La3SnC2 (I4/mmm)

La3SnC2 was built from La3SnO2 (I4/mmm) by replacing O by C.

Structure relaxed by r2SCAN in the program VASP. Also run on that structure: the hybrid HSE06 (VASP). Relaxed separately: PBEsol (VASP) and the machine-learned potential MACE-MPA-0.

Computing times, on virtual CPUs of a shared Intel Xeon server
Method | k-points | One run
r2SCAN (VASP) | 8×8×8 | 2 min on 6 CPUs
PBEsol (VASP) | 8×8×8 | 4.1 min on 1 CPU
SCAN (VASP) | 8×8×8 | 15 min on 1 CPU
HSE06 (VASP) | 6×6×6 | 11 min on 12 CPUs
HSE12 (VASP) | 6×6×6 | 10 min on 12 CPUs
MACE-MPA-0 | n/a | under 1 s on 1 CPU
One run is the wall time to compute the 6-atom cell from scratch, at fixed geometry with those k-points, plus any analysis of its bands, orbitals and charges, which differs between methods. HSE06 (VASP) takes its exact exchange from every second k-point along each axis. HSE12 (VASP) takes its exact exchange from every second k-point along each axis.

The cell's proportions changed by 30% as it relaxed. The formation energy's elemental references include diamond-cubic C. HSE06 tends to make a metal's bands too wide and its moments too large, so a GGA is often nearer to measurement. The density of states is a broadened average over interpolated bands, and can be 20% or more from the value at the Fermi level itself.

data_La3SnC2
_symmetry_space_group_name_H-M 'I4/mmm'
_symmetry_Int_Tables_number 139
_cell_length_a 5.317
_cell_length_b 5.317
_cell_length_c 10.561
_cell_angle_alpha 90
_cell_angle_beta 90
_cell_angle_gamma 90
loop_
_atom_site_label
_atom_site_fract_x
_atom_site_fract_y
_atom_site_fract_z
C1 0 0 0.2187
Sn1 0 0 0.5
La1 0 0 0
La2 0 0.5 0.25

Formation energy (eV/atom): r2SCAN gives −0.274, PBEsol gives −0.101, MACE-MPA-0 gives −0.149
Volume per atom (Å³): r2SCAN gives 24.88, PBEsol gives 23.75, MACE-MPA-0 gives 23.45
Bulk modulus (GPa): MACE-MPA-0 gives 62
Density of states at E_F (states/eV per atom): r2SCAN gives 0.31, HSE06 gives 0.21, PBEsol gives 0.39

It has no band gap in r2SCAN, and the states at the Fermi level are mainly C p and La d. It has none in HSE06 or HSE12 either.

At 0 K, MACE-MPA-0 finds it unstable, with imaginary vibration in a supercell of 48 atoms (down to 27i cm⁻¹).